Relaxed structures: Nb2AlMo

In Nb2AlMo, a fraction x of the Al atoms was replaced by Ta. Every composition used one cell of 16 atoms with 4 of these sites, and the atoms and the lattice relaxed.

Nb8TaAl3Mo4 (Pm-3m), relaxed in PBEsol (GPAW):
{"group": "Pm-3m", "cell": {"a": 6.43}, "sites": [["Al", "3c", 0, 0.5, 0.5], ["Mo", "1b", 0.5, 0.5, 0.5], ["Mo", "3d", 0, 0, 0.5], ["Nb", "8g", 0.2457, 0.2457, 0.2457], ["Ta", "1a", 0, 0, 0]]}

Nb4TaAlMo2 (P4/mmm), relaxed in r2SCAN (VASP):
{"group": "P4/mmm", "cell": {"a": 4.618, "c": 6.424}, "sites": [["Al", "1d", 0.5, 0.5, 0.5], ["Mo", "1b", 0, 0, 0.5], ["Mo", "1c", 0.5, 0.5, 0], ["Nb", "4i", 0, 0.5, 0.2464], ["Ta", "1a", 0, 0, 0]]}

Nb4TaAlMo2 (P4/mmm), relaxed in PBEsol (GPAW):
{"group": "P4/mmm", "cell": {"a": 4.58, "c": 6.375}, "sites": [["Al", "1d", 0.5, 0.5, 0.5], ["Mo", "1b", 0, 0, 0.5], ["Mo", "1c", 0.5, 0.5, 0], ["Nb", "4i", 0, 0.5, 0.2459], ["Ta", "1a", 0, 0, 0]]}

Nb8Ta3AlMo4 (Pm-3m), relaxed in PBEsol (GPAW):
{"group": "Pm-3m", "cell": {"a": 6.455}, "sites": [["Al", "1b", 0.5, 0.5, 0.5], ["Mo", "1a", 0, 0, 0], ["Mo", "3c", 0, 0.5, 0.5], ["Nb", "8g", 0.249, 0.249, 0.249], ["Ta", "3d", 0, 0, 0.5]]}
